Relaxed structures: Yb4Rh7Ge6

In Yb4Rh7Ge6, one Rh atom in 14 (4-fold site) was replaced by Co, Cu or Ag. All runs used one cell of 34 atoms, in which the atoms and the lattice relaxed.

Yb4Rh7Ge6 (Im-3m), spin-polarized, relaxed in r2SCAN (doubtful):
{"group": "Im-3m", "cell": {"a": 8.323}, "sites": [["Ge", "12e", 0, 0, 0.3229], ["Rh", "2a", 0, 0, 0], ["Rh", "12d", 0, 0.25, 0.5], ["Yb", "8c", 0.25, 0.25, 0.25]]}

Co substituting for Rh (4-fold site) in Yb4Rh7Ge6 (Im-3m), 1 in 14, spin-polarized, relaxed in PBEsol:
{"group": "P-4m2", "cell": {"a": 8.254, "c": 8.203}, "sites": [["Co", "1b", 0.5, 0.5, 0], ["Ge", "2g", 0, 0.5, 0.57], ["Ge", "2g", 0, 0.5, 0.9316], ["Ge", "4j", 0, 0.1806, 0.2508], ["Ge", "4k", 0.3238, 0.5, 0.2423], ["Rh", "1a", 0, 0, 0], ["Rh", "1c", 0.5, 0.5, 0.5], ["Rh", "1d", 0, 0, 0.5], ["Rh", "2g", 0, 0.5, 0.2497], ["Rh", "4j", 0, 0.2502, 0.7501], ["Rh", "4k", 0.2503, 0.5, 0.7528], ["Yb", "4h", 0.25, 0.25, 0], ["Yb", "4i", 0.252, 0.252, 0.5]]}

Cu substituting for Rh (4-fold site) in Yb4Rh7Ge6 (Im-3m), 1 in 14, spin-polarized, relaxed in PBEsol (doubtful):
{"group": "P-4m2", "cell": {"a": 8.253, "c": 8.245}, "sites": [["Cu", "1b", 0.5, 0.5, 0], ["Ge", "2g", 0, 0.5, 0.5721], ["Ge", "2g", 0, 0.5, 0.9325], ["Ge", "4j", 0, 0.1805, 0.2506], ["Ge", "4k", 0.32, 0.5, 0.2518], ["Rh", "1a", 0, 0, 0], ["Rh", "1c", 0.5, 0.5, 0.5], ["Rh", "1d", 0, 0, 0.5], ["Rh", "2g", 0, 0.5, 0.2519], ["Rh", "4j", 0, 0.2507, 0.7517], ["Rh", "4k", 0.2519, 0.5, 0.7538], ["Yb", "4h", 0.2489, 0.2489, 0], ["Yb", "4i", 0.2493, 0.2493, 0.5]]}
